Orthorhombic Fe3PdB2 from first principles

Fe3PdB2 was built from Fe3NiB2 (Fmm2; itself made from Fe2B by substitution) by replacing Ni by Pd.

The geometry is from PBEsol (VASP, 520 eV cutoff) under symmetry constraints. Values from the machine-learned potential PET-OMat-S follow a separate relaxation.

Computing times, on virtual CPUs of a shared server
Method | k-points | One run
PBEsol (VASP) | 11×11×11 | 1.9 min on 6 CPUs
PET-OMat-S | n/a | under 1 s on 1 CPU
One run is the wall time to compute the 6-atom cell from scratch, at fixed geometry with those k-points, plus any analysis of its bands, orbitals and charges, which differs between methods.

A machine-learned potential finds that this structure, once disturbed, distorts and gains at least 7 meV per atom. The density of states is a broadened average over interpolated bands, and can be 20% or more from the value at the Fermi level itself. The spins were started parallel, and another order may lie lower.

The crystal is orthorhombic (Fmm2). Its primitive cell in extended XYZ format, in Å:
6
Lattice="0 3.6247 3.6388 2.1672 0 3.6388 2.1672 3.6247 0" pbc="T T T"
B 1.084 1.812 1.854
B 3.251 5.437 5.493
Fe 2.167 3.625 2.385
Fe 2.167 1.205 3.64
Fe 2.167 6.044 3.64
Pd 2.167 3.625 4.82

At 0 K, PET-OMat-S finds it unstable, with imaginary vibration at the zone centre (down to 164i cm⁻¹).

Formation energy (eV/atom): PBEsol gives −0.202, PET-OMat-S gives −0.129
Spin moment per atom (μB): PBEsol gives 1.05
Volume per atom (Å³): PBEsol gives 9.53, PET-OMat-S gives 9.92
Density of states at E_F (states/eV per atom): PBEsol gives 0.60

It has no band gap in PBEsol, and the states at the Fermi level are mainly Fe d.